Tetragonal Nb4CrMn3 from first principles

This crystal was built from V4CrMn3 (P4/mmm) by replacing V by Mo, then replacing Mo by Nb.

Method
VASP relaxed the cell in PBEsol, with PBE PAW potentials (Cr_pv, Mn_pv, Nb_sv), a 500 eV cutoff, Gaussian smearing of 0.1 eV. That geometry also served for r2SCAN (Quantum ESPRESSO). A copy was also relaxed with the machine-learned potential PET-OMat-S.

Computing times, on virtual CPUs of a shared AMD EPYC server
Method | k-points | One run
PBEsol (VASP) | 13×13×3 | not given
r2SCAN (Quantum ESPRESSO) | 13×13×3 | 28 min on 16 CPUs
rMS-RPBEl (VASP) | 13×13×3 | not given
PET-OMat-S | n/a | under 1 s on 1 CPU
One run is the wall time to compute the 8-atom cell from scratch, at fixed geometry with those k-points, plus any analysis of its bands, orbitals and charges, which differs between methods.

The formation energy's elemental references include antiferromagnetic fcc Mn. The spins were started parallel, and another order may lie lower.

Structure
The crystal is tetragonal (P4/mmm). Its primitive cell in JSON:
{"lattice_angstrom": [[-3.0338, 0.0, 0.0], [0.0, -3.0338, 0.0], [0.0, 0.0, 12.1469]], "species": ["Nb", "Nb", "Nb", "Nb", "Cr", "Mn", "Mn", "Mn"], "fractional": [[0.0, 0.0, 0.1258], [0.0, 0.0, 0.8742], [0.0, 0.0, 0.3753], [0.0, 0.0, 0.6247], [0.5, 0.5, 0.0], [0.5, 0.5, 0.5], [0.5, 0.5, 0.2522], [0.5, 0.5, 0.7478]]}

Properties
Formation energy (eV/atom): PBEsol gives −0.107, PET-OMat-S gives −0.091
Spin moment per atom (μB): PBEsol gives 0.03, r2SCAN gives 0.38
Volume per atom (Å³): PBEsol gives 13.97, PET-OMat-S gives 14.61
Bulk modulus (GPa): PET-OMat-S gives 204

It has no band gap in PBEsol, and the states at the Fermi level are mainly Mn d and Cr d.

Stability
At 0 K, PET-OMat-S finds no imaginary vibration in a supercell of 32 atoms.